Computed properties of TaRhRu2 (I-4m2)

This crystal was derived from TaRhCu2 (I-4m2) by replacing Cu by Ru.

Structure relaxed by PBEsol in our DFT code. Relaxed separately: the machine-learned potential MACE-MPA-0.

Computing times, on virtual CPUs of a shared AMD EPYC server
Method | k-points | One run
PBEsol (our DFT code) | 14×14×14 | 44 s on 1 CPU
r2SCAN (our DFT code) | 14×14×14 | 76 s on 1 CPU
MS1 (VASP) | 14×14×14 | not given
HSE06 (our DFT code) | 11×11×11 | 37 s on 8 CPUs
MACE-MPA-0 | n/a | under 1 s on 1 CPU
PBEsol+DMFT (w2dynamics) | 16×16×16 | not given
One run is the wall time to compute the 4-atom cell from scratch, at fixed geometry with those k-points, plus any analysis of its bands, orbitals and charges, which differs between methods. DMFT's k-points and times are for primitive cells, which can have fewer atoms, and one run covers its bands and all the iterations of its loop.

The plasma energy is the unscreened one, from the bands' slopes on the Fermi surface, which was sampled on a fine grid of its own, and not on the k-mesh. It is not the plasmon's energy, which is shifted by transitions between bands. Among metals that have been measured, Drude fits to optical data mostly come within 10% of such values for simple and noble metals. They are up to about 40% lower for transition metals and their compounds, and lower still for strongly correlated ones. The mean over directions is a root mean square. Spin-orbit coupling can matter with Ta: in tests on metals with 5d elements, it lowered the plasma energy by 5% typically and 17% at most. The resistivity is only the part that phonons cause in a perfect, ordered crystal, by the Boltzmann equation with harmonic phonons and no thermal expansion. In tests, half of 74 compounds measured 1.1 to 2 times r2SCAN's value, or 1.2 to 2.1 times PBEsol's, in part from their defects. A quarter measured more, carbides often several times as much, and a few about a third less than was computed. Spin-orbit coupling is left out, and can matter with Ta: in tests with Ta, W, Re, Ir and Pt, leaving it out put the resistivity 4 to 36% low. The mean over directions is the inverse of the mean conductivity, and is near a polycrystal's value.

The crystal is tetragonal (I-4m2). Its primitive cell in fractional coordinates:
a, b, c = 4.715, 4.715, 4.715 Å; α, β, γ = 131.67°, 131.67°, 70.75°
Ru 0.5 0.5 0
Ru 0.75 0.25 0.5
Rh 0.25 0.75 0.5
Ta 0 0 0

Method | Formation energy (eV/atom) | Volume per atom (Å³) | Resistivity from phonons at 300 K (mean over directions), in μΩ cm | Drude plasma energy (mean over directions), in eV
PBEsol | −0.264 | 14.32 | 18.3 | 5.89
MACE-MPA-0 | −0.270 | 14.87 | n/a | n/a

It has no band gap in PBEsol. It has none in HSE06 either. Dynamical mean-field theory (PBEsol+DMFT in w2dynamics; U = 4.5 eV and J = 0.67 eV on Rh d; U = 4.7 eV and J = 0.62 eV on Ru d) describes the paramagnet at 600 K. Such results depend on U and J. The paramagnet is a Fermi liquid. It has a mass enhancement of 1.2 and no large unscreened d moment.

At 0 K, PBEsol finds no imaginary vibration in a supercell of 500 atoms.